Orthorhombic HfMoGa from first principles

HfMoGa was modelled from HfVGa (Imma) by replacing V by Mo.

The DFT code relaxed the cell in r2SCAN, with the DFT code's soft PAW datasets, plane waves to 500 eV, Gaussian smearing of 0.1 eV. A copy was also relaxed with the hybrid HSE06.

Computing times, on virtual CPUs of a shared Intel Xeon server
Method | k-points | One run
r2SCAN | 10×10×10 | 2.5 min on 1 CPU
r2SCAN+SOC | 10×10×10 | 2.8 min on 4 CPUs
HSE06 | 8×8×8 | 88 s on 8 CPUs
PBEsol+DMFT (w2dynamics) | 8×8×8 | not given
One run is the wall time to compute the 6-atom cell from scratch, at fixed geometry with those k-points, plus any analysis of its bands, orbitals and charges, which differs between methods. DMFT's k-points and times are for primitive cells, which can have fewer atoms, and one run covers its bands and all the iterations of its loop.

The plasma energy is the unscreened one, from the bands' slopes on the Fermi surface, which was sampled on a fine grid of its own, and not on the k-mesh. It is not the plasmon's energy, which is shifted by transitions between bands. Among metals that have been measured, Drude fits to optical data mostly come within 10% of such values for simple and noble metals. They are up to about 40% lower for transition metals and their compounds, and lower still for strongly correlated ones. The mean over directions is a root mean square. Spin-orbit coupling can matter with Hf: in tests on metals with 5d elements, it lowered the plasma energy by 5% typically and 17% at most. The resistivity is only the part that phonons cause in a perfect, ordered crystal, by the Boltzmann equation with harmonic phonons and no thermal expansion. In tests, half of 74 compounds measured 1.1 to 2 times r2SCAN's value, or 1.2 to 2.1 times PBEsol's, in part from their defects. A quarter measured more, carbides often several times as much, and a few about a third less than was computed. Spin-orbit coupling is left out, and can matter with Hf: in tests with Ta, W, Re, Ir and Pt, leaving it out put the resistivity 4 to 36% low. The mean over directions is the inverse of the mean conductivity, and is near a polycrystal's value. HSE06 tends to make a metal's bands too wide and its moments too large, so a GGA is often nearer to measurement.

The crystal is orthorhombic, Imma (No. 74), with a = 5.242 Å, b = 5.269 Å, c = 7.490 Å. Its sites are Mo 4c (1/4, 1/4, 1/4); Ga 4a (0, 0, 0); Hf 4e (0, 1/4, 0.618).

Method | Formation energy (eV/atom) | Volume per atom (Å³) | Resistivity from phonons at 300 K (mean over directions), in μΩ cm | Drude plasma energy (mean over directions), in eV
r2SCAN | −0.363 | 17.24 | 29.1 | 4.34
HSE06 | −0.357 | 17.26 | n/a | n/a

It has no band gap in r2SCAN, and the states at the Fermi level are mainly Hf d and Mo d. It has none in HSE06 either. Dynamical mean-field theory (PBEsol+DMFT in w2dynamics; U = 3.2 eV and J = 0.53 eV on Mo d) describes the paramagnet at 600 K. Such results depend on U and J. The paramagnet is a Fermi liquid. It has a mass enhancement of 1.0 and no large unscreened d moment.

At 0 K, r2SCAN finds no imaginary vibration in a supercell of 48 atoms.